Relaxed structures: Ti2NbAlC2

In Ti2NbAlC2, one Nb atom in 8 (6-fold site) was replaced by Mo or W. All runs used one cell of 48 atoms, in which the atoms and the lattice relaxed.

Mo substituting for Nb (6-fold site) in Ti2NbAlC2 (P3m1), 1 in 8, relaxed in PBE:
{"group": "P3m1", "cell": {"a": 6.208, "c": 18.675}, "sites": [["Al", "1a", 0, 0, 0.2506], ["Al", "1a", 0, 0, 0.7511], ["Al", "3d", 0.0003, 0.5002, 0.7511], ["Al", "3d", 0.5002, 0.0003, 0.2506], ["C", "1b", "1/3", "2/3", 0.0731], ["C", "1b", "1/3", "2/3", 0.4289], ["C", "1c", "2/3", "1/3", 0.5656], ["C", "1c", "2/3", "1/3", 0.9282], ["C", "3d", 0.1657, 0.3314, 0.9289], ["C", "3d", 0.1666, 0.3333, 0.5657], ["C", "3d", 0.3314, 0.1657, 0.0723], ["C", "3d", 0.3333, 0.1666, 0.4289], ["Mo", "1a", 0, 0, 0.0004], ["Nb", "1b", "1/3", "2/3", 0.6296], ["Nb", "3d", 0.3334, 0.1667, 0.6297], ["Nb", "3d", 0.5, 0, 0.0005], ["Ti", "1a", 0, 0, 0.4991], ["Ti", "1b", "1/3", "2/3", 0.872], ["Ti", "1c", "2/3", "1/3", 0.1291], ["Ti", "1c", "2/3", "1/3", 0.3723], ["Ti", "3d", 0, 0.5, 0.499], ["Ti", "3d", 0.1661, 0.3322, 0.1296], ["Ti", "3d", 0.1667, 0.3333, 0.3722], ["Ti", "3d", 0.3322, 0.1661, 0.8715]]}

W substituting for Nb (6-fold site) in Ti2NbAlC2 (P3m1), 1 in 8, relaxed in PBE:
{"group": "P3m1", "cell": {"a": 6.208, "c": 18.67}, "sites": [["Al", "1a", 0, 0, 0.2507], ["Al", "1a", 0, 0, 0.751], ["Al", "3d", 0.001, 0.5005, 0.7511], ["Al", "3d", 0.5006, 0.0012, 0.2505], ["C", "1b", "1/3", "2/3", 0.0732], ["C", "1b", "1/3", "2/3", 0.4288], ["C", "1c", "2/3", "1/3", 0.5657], ["C", "1c", "2/3", "1/3", 0.9281], ["C", "3d", 0.1649, 0.3298, 0.9293], ["C", "3d", 0.1666, 0.3332, 0.5657], ["C", "3d", 0.3298, 0.1649, 0.072], ["C", "3d", 0.3333, 0.1666, 0.4289], ["Nb", "1b", "1/3", "2/3", 0.6296], ["Nb", "3d", 0.3334, 0.1667, 0.6298], ["Nb", "3d", 0.5, 0, 0.0005], ["Ti", "1a", 0, 0, 0.4991], ["Ti", "1b", "1/3", "2/3", 0.8723], ["Ti", "1c", "2/3", "1/3", 0.1287], ["Ti", "1c", "2/3", "1/3", 0.3723], ["Ti", "3d", 0, 0.5, 0.499], ["Ti", "3d", 0.1663, 0.3327, 0.1298], ["Ti", "3d", 0.1666, 0.3333, 0.3722], ["Ti", "3d", 0.3326, 0.1663, 0.8713], ["W", "1a", 0, 0, 0.0004]]}
